Crystal record: Pd3Pt5Ge4Si4 (Cm)

This crystal was modelled from Pd2GeSi (Pmn21; itself made from PtSi by substitution) by replacing 62.5% of the Pd by Pt in an ordered pattern.

Method
PBE: plane-wave DFT (VASP), gave the structure
PET-OMAD-S: machine-learned potential, relaxed for itself

Computing times, on virtual CPUs of a shared server
Method | k-points | One run
PBE (VASP) | 6×6×6 | 3 min on 12 CPUs
r2SCAN (VASP) | 6×6×6 | 3 min on 12 CPUs
PET-OMAD-S | n/a | under 1 s on 1 CPU
One run is the wall time to compute the 16-atom cell from scratch, at fixed geometry with those k-points, plus any analysis of its bands, orbitals and charges, which differs between methods.

The density of states is a broadened average over interpolated bands, and can be 20% or more from the value at the Fermi level itself.

Structure
The crystal is monoclinic (Cm). Its primitive cell in fractional coordinates:
a, b, c = 6.842, 6.842, 7.098 Å; α, β, γ = 105.62°, 105.61°, 116.19°
Si 0.2406 0.1731 0.9155
Si 0.7423 0.6749 0.9155
Si 0.6755 0.743 0.4186
Si 0.1721 0.2439 0.416
Ge 0.2616 0.8234 0.0851
Ge 0.7596 0.32 0.0796
Ge 0.3229 0.7618 0.583
Ge 0.8212 0.2601 0.583
Pd 0.0233 0.7831 0.3072
Pd 0.5241 0.2839 0.3072
Pd 0.2837 0.5261 0.8098
Pt 0.4586 0.2315 0.6901
Pt 0.9674 0.7251 0.6925
Pt 0.2321 0.466 0.1949
Pt 0.7289 0.9628 0.1949
Pt 0.7861 0.0211 0.8072

Stability
At 0 K, PET-OMAD-S finds no imaginary vibration in a supercell of 64 atoms. Its PBE energy of mixing from Pd2GeSi and Pt2GeSi in the Pmn21 structure is −17 meV/atom.

Properties
Property | PBE | PET-OMAD-S
Formation energy (eV/atom) | −0.551 | −0.616
Volume per atom (Å³) | 16.04 | 15.39
Bulk modulus (GPa) | n/a | 163
Density of states within 0.4 eV of E_F (states/eV per atom) | 0.28 | n/a

It has no band gap in PBE.